Relaxed structures: MgCd2HgS4

One point defect at a time was put into MgCd2HgS4: Hg vacancy; H interstitial. The perfect cell has 32 atoms. Its lattice was held, and the atoms relaxed.

MgCd2HgS4 (Pm), relaxed in PBEsol:
{"group": "Pm", "cell": {"a": 6.678, "b": 4.115, "c": 7.073, "beta": 90.02}, "sites": [["Cd", "1a", 0.0004, 0, 0.3359], ["Cd", "1b", 0.9974, 0.5, 0.83], ["Hg", "1b", 0.501, 0.5, 0.1649], ["Mg", "1a", 0.4997, 0, 0.6693], ["S", "1a", 0.1327, 0, 0.6689], ["S", "1a", 0.6224, 0, 0.3421], ["S", "1b", 0.1193, 0.5, 0.1662], ["S", "1b", 0.6191, 0.5, 0.8227]]}

MgCd2HgS4 (Pm), relaxed in r2SCAN+D4:
{"group": "Pm", "cell": {"a": 6.701, "b": 4.126, "c": 7.108, "beta": 90.05}, "sites": [["Cd", "1a", 0.0005, 0, 0.3367], ["Cd", "1b", 0.9973, 0.5, 0.8295], ["Hg", "1b", 0.5016, 0.5, 0.164], ["Mg", "1a", 0.4995, 0, 0.6694], ["S", "1a", 0.1352, 0, 0.6692], ["S", "1a", 0.6217, 0, 0.3447], ["S", "1b", 0.1185, 0.5, 0.1659], ["S", "1b", 0.6179, 0.5, 0.8206]]}

A neutral Hg vacancy in MgCd2HgS4 (Pm), 32-atom cell, spin-polarized, relaxed in r2SCAN:
31
Lattice="-6.7225 0 7.1342 6.7275 0 7.1388 6.725 8.2829 0.0023" pbc="T T T"
S 4.144 6.193 1.261
S 0.9 0.003 2.351
Mg 3.361 4.121 2.36
S 4.135 0.056 4.691
S 4.135 4.086 4.691
Cd 6.651 4.122 4.74
S 4.209 8.269 4.707
Cd 0.057 0.038 4.756
Cd 0.057 4.104 4.756
S 0.935 2.071 5.927
Hg 3.388 6.12 5.92
S 0.796 6.234 5.941
S 7.521 6.19 5.943
Hg 10.113 6.305 5.922
Hg -3.364 2.071 5.969
Cd 0.062 2.071 8.277
Cd -0.02 6.209 8.35
S -2.518 2.071 8.389
Cd 6.646 2.071 8.352
S 4.146 6.231 8.398
Cd 6.705 6.216 8.352
S 4.152 2.071 8.542
Mg -3.362 0.021 9.494
S 0.894 4.143 9.518
S 7.627 4.138 9.49
Mg 3.354 4.161 9.502
S 7.619 8.281 9.521
Mg 10.079 8.264 9.504
S 4.211 4.155 11.843
Cd -0.072 0.019 11.874
S 0.806 2.071 13.096

A neutral Hg vacancy in MgCd2HgS4 (Pm), 32-atom cell, spin-polarized, relaxed in PBEsol (doubtful):
31
Lattice="-6.6767 0 7.0725 6.6787 0 7.0744 6.6777 8.2306 0.001" pbc="T T T"
S 4.123 6.157 1.233
S 0.877 0.005 2.34
Mg 3.35 4.1 2.367
Cd 0.045 0.068 4.736
S 4.096 0.111 4.701
Cd 0.045 4.048 4.736
S 4.096 4.004 4.701
Cd 6.578 4.106 4.701
S 4.177 8.218 4.68
Hg 3.375 6.073 5.845
Hg 10.053 6.272 5.846
Hg -3.348 2.058 5.91
S 0.99 2.058 5.879
S 0.8 6.185 5.883
S 7.478 6.161 5.884
Cd 0.054 2.058 8.178
S -2.498 2.058 8.305
Cd 6.579 2.058 8.278
Cd -0.018 6.169 8.275
S 4.124 6.189 8.307
Cd 6.659 6.177 8.276
S 4.111 2.058 8.364
Mg -3.326 0.016 9.44
S 0.871 0.004 9.436
Mg 3.344 0.01 9.401
S 0.871 4.111 9.436
Mg 3.344 4.105 9.401
S 7.555 4.11 9.415
Cd -0.099 0.009 11.773
S 4.178 4.128 11.754
S 0.801 2.058 12.975

A neutral Hg vacancy in MgCd2HgS4 (Pm), 32-atom cell, spin-polarized, relaxed in r2SCAN+D4:
31
Lattice="-6.6978 0 7.1049 6.7038 0 7.1106 6.7008 8.2525 0.0029" pbc="T T T"
S 4.127 6.167 1.26
S 0.895 0.009 2.34
Mg 3.35 4.099 2.358
Cd 0.066 0.045 4.743
S 4.103 0.089 4.692
S 4.103 4.037 4.692
Cd 0.066 4.081 4.743
Cd 6.611 4.103 4.724
S 4.201 8.239 4.685
Hg -3.35 2.063 5.943
S 0.975 2.063 5.905
Hg 3.381 6.095 5.891
S 0.792 6.214 5.916
S 7.493 6.165 5.919
Hg 10.082 6.284 5.894
Cd 0.074 2.063 8.239
Cd 6.604 2.063 8.314
Cd -0.021 6.187 8.319
Cd 6.68 6.192 8.321
S -2.498 2.063 8.354
S 4.13 6.212 8.368
S 4.116 2.063 8.463
Mg -3.348 0.027 9.463
S 0.892 4.129 9.486
Mg 3.346 4.139 9.458
S 7.599 4.117 9.451
S 7.593 8.249 9.488
Mg 10.047 8.239 9.461
Cd -0.087 0.023 11.829
S 4.204 4.14 11.793
S 0.807 2.063 13.043

A neutral H interstitial in MgCd2HgS4 (Pm), 32-atom cell, relaxed in r2SCAN:
33
Lattice="-6.7225 0 7.1342 6.7275 0 7.1388 6.725 8.2829 0.0023" pbc="T T T"
S 4.213 6.229 1.288
Mg 3.418 4.169 2.351
S 7.702 8.251 2.369
S 4.321 4.218 4.604
Cd -0.075 4.282 4.646
Cd 6.65 8.144 4.648
Cd 6.859 4.17 4.713
S 4.139 8.254 4.702
Hg -3.319 2.07 5.948
S 0.389 2.071 5.92
H 1.771 2.071 5.949
Hg 3.909 2.069 6.014
Hg 3.445 6.14 5.994
S 0.865 6.192 5.96
S 7.589 6.233 5.962
Hg 10.17 6.283 5.997
Cd 0.022 6.208 8.335
Cd 6.747 6.218 8.338
S -2.59 2.071 8.429
Cd 6.829 2.071 8.4
S 4.215 6.195 8.424
Cd -0.066 2.071 8.477
S 4.297 2.071 8.587
S 0.978 0.006 9.454
S 0.977 4.136 9.455
Mg 3.418 4.147 9.511
S 7.705 4.174 9.506
Mg 3.42 8.256 9.487
Mg 10.143 8.278 9.514
S 4.325 8.204 11.74
S 4.141 4.17 11.838
Cd 6.862 8.254 11.85
S 0.817 2.071 13.097

A neutral H interstitial in MgCd2HgS4 (Pm), 32-atom cell, relaxed in PBEsol:
33
Lattice="-6.6767 0 7.0725 6.6787 0 7.0744 6.6777 8.2306 0.001" pbc="T T T"
S 4.181 6.178 1.277
Mg 3.386 4.126 2.33
S 7.626 8.21 2.336
Cd -0.048 4.242 4.616
S 4.244 4.193 4.606
Cd 6.63 8.105 4.617
S 10.922 8.15 4.607
Cd 6.773 4.155 4.669
S 4.14 8.227 4.66
Hg -3.338 2.057 5.899
S 0.473 2.058 5.877
H 1.855 2.059 5.903
Hg 4.06 2.056 5.925
S 0.849 6.161 5.909
Hg 3.404 6.167 5.944
S 7.527 6.185 5.909
Hg 10.081 6.177 5.946
S -2.553 2.058 8.338
Cd 6.752 2.058 8.322
Cd 0.009 6.173 8.263
S 4.182 6.168 8.35
Cd 6.686 6.174 8.264
Cd -0.053 2.058 8.399
S 4.221 2.058 8.443
S 0.944 4.12 9.38
Mg 3.381 4.132 9.425
S 7.627 4.137 9.409
Mg 3.387 8.22 9.403
S 7.622 8.227 9.381
Mg 10.059 8.215 9.426
S 4.14 4.117 11.733
Cd 6.775 8.191 11.742
S 0.775 2.058 12.97

A neutral H interstitial in MgCd2HgS4 (Pm), 32-atom cell, relaxed in r2SCAN+D4:
33
Lattice="-6.6978 0 7.1049 6.7038 0 7.1106 6.7008 8.2525 0.0029" pbc="T T T"
S 4.199 6.208 1.284
Mg 3.408 4.155 2.344
S 7.679 8.218 2.362
S 4.32 4.196 4.583
Cd -0.084 4.267 4.624
Cd 6.617 8.112 4.627
Cd 6.848 4.152 4.692
S 4.113 8.213 4.688
Hg -3.294 2.063 5.923
S 0.364 2.063 5.889
H 1.754 2.063 5.92
S 0.863 6.166 5.934
S 7.564 6.212 5.937
Hg 3.849 2.063 6.005
Hg 3.431 6.096 5.973
Hg 10.132 6.283 5.977
Cd 0.024 6.185 8.302
Cd 6.724 6.195 8.305
S -2.586 2.063 8.398
Cd -0.069 2.063 8.436
Cd 6.817 2.064 8.367
S 4.202 6.171 8.392
S 4.297 2.063 8.567
S 0.979 0.009 9.408
S 0.979 4.118 9.408
Mg 3.409 4.13 9.473
S 7.683 4.162 9.47
Mg 3.411 8.224 9.452
Mg 10.11 8.249 9.476
S 4.323 8.182 11.691
S 4.116 4.165 11.795
Cd 6.852 8.227 11.8
S 0.826 2.063 13.045
